Relaxed structures: Cs2CO3

One point defect at a time was put into Cs2CO3: C vacancy; O vacancy (site 2 of 3); Cs vacancy (12-fold site). The perfect cell has 24 atoms. Its lattice was held, and the atoms relaxed.

A neutral C vacancy in Cs2CO3 (P21/c), 24-atom cell, relaxed in PBEsol:
23
Lattice="-6.1131 0 -0.0461 0.9082 0 -7.9497 0 -10.3185 0" pbc="T T T"
Cs -0.763 -7.289 -7.905
Cs -0.958 -0.841 -6.47
O -3.925 -0.365 -6.521
O -2.651 -8.671 -6.375
O 0.183 -3.808 -6.257
C -0.902 -4.367 -5.835
O -2.016 -3.698 -5.781
O -3.421 -9.655 -5.632
Cs -3.945 -6.03 -5.402
O -0.886 -5.607 -5.434
Cs -4.143 -2.107 -4.119
Cs -1.197 -8.173 -3.785
Cs -1.312 -4.235 -2.651
O -0.444 -1.156 -2.621
O -4.379 -4.709 -2.504
O -3.359 -6.704 -2.368
C -4.422 -5.969 -2.193
C -1.431 -0.766 -1.874
O -5.513 -6.495 -1.738
O -2.422 -1.564 -1.614
O -1.43 -9.885 -1.371
Cs -4.507 -9.427 -1.24
Cs -4.726 -2.83 -0.131

A neutral O vacancy (site 2 of 3) in Cs2CO3 (P21/c), 24-atom cell, relaxed in PBEsol:
23
Lattice="-6.1131 0 -0.0461 0.9082 0 -7.9497 0 -10.3185 0" pbc="T T T"
Cs -0.597 -7.367 -7.848
Cs -0.828 -0.871 -6.629
O -3.884 -0.425 -6.533
O 0.215 -3.769 -6.267
O -2.803 -8.799 -6.233
C -3.888 -9.506 -6.129
C -0.873 -4.308 -5.817
O -4.972 -8.985 -5.651
O -1.956 -3.602 -5.686
O -0.882 -5.56 -5.462
Cs -3.938 -6.053 -5.416
Cs -4.175 -2.219 -4.19
Cs -1.039 -8.07 -3.851
Cs -1.296 -4.347 -2.615
O -3.29 -6.639 -2.316
O -0.221 -1.438 -2.301
C -4.293 -5.831 -2.121
C -1.316 -0.889 -1.883
O -2.407 -1.588 -1.78
O -1.326 -9.953 -1.536
O -5.341 -6.311 -1.527
Cs -4.388 -9.484 -1.402
Cs -4.625 -3.043 -0.209

A neutral Cs vacancy (12-fold site) in Cs2CO3 (P21/c), 24-atom cell, spin-polarized, relaxed in PBEsol:
23
Lattice="-6.1131 0 -0.0461 0.9082 0 -7.9497 0 -10.3185 0" pbc="T T T"
Cs -0.698 -7.621 -7.898
Cs -0.822 -0.883 -6.467
O -3.84 -0.386 -6.344
C -3.847 -9.446 -6.051
O 0.281 -3.721 -6.062
O -2.736 -8.798 -5.964
C -0.834 -4.344 -5.87
O -1.958 -3.699 -5.898
O -4.97 -8.85 -5.827
O -0.833 -5.612 -5.604
Cs -3.898 -6.03 -5.394
Cs -4.097 -2.034 -3.978
Cs -0.84 -8.275 -3.677
O -0.951 -1.207 -3.208
Cs -1.247 -4.327 -2.755
O -4.33 -4.612 -2.49
O -3.275 -6.571 -2.3
C -4.337 -5.862 -2.122
C -1.424 -0.954 -2.028
O -5.404 -6.367 -1.616
O -2.256 -1.786 -1.487
O -1.071 -10.211 -1.403
Cs -4.69 -2.766 -0.098
